Computed properties of PtPdRu2Si4 (Pm)

This crystal was modelled from PtPdNi2Si4 (Pm; itself made from NiSi by substitution) by replacing Ni by Ru.

Method
We optimised the atoms and lattice with plane-wave PBE in VASP, keeping the symmetry. For comparison we relaxed it with the machine-learned potential MACE-MPA-0.

Computing times, on virtual CPUs of a shared server
Method | k-points | One run
PBE (VASP) | 7×11×6 | 4 min on 1 CPU
MACE-MPA-0 | n/a | under 1 s on 1 CPU
One run is the wall time to compute the 8-atom cell from scratch, at fixed geometry with those k-points, plus any analysis of its bands, orbitals and charges, which differs between methods.

Structure
The crystal is monoclinic (Pm). Its primitive cell in extended XYZ format, in Å:
8
Lattice="0 5.6122 0.003 -3.1611 0 0 0 0.0078 6.4387" pbc="T T T"
Si -1.581 4.604 3.595
Si 0 1.061 2.854
Si -1.581 1.766 6.075
Si 0 3.815 0.379
Ru -1.581 2.794 1.919
Ru 0 0.016 5.132
Pd -1.581 5.598 1.289
Pt 0 2.825 4.524

Properties
Property | Method and value
Formation energy (eV/atom) | PBE gives −0.648, MACE-MPA-0 gives −0.653
Volume per atom (Å³) | PBE gives 14.28, MACE-MPA-0 gives 14.41
Bulk modulus (GPa) | MACE-MPA-0 gives 177

It has no band gap in PBE.

Stability
At 0 K, MACE-MPA-0 finds no imaginary vibration in a supercell of 16 atoms.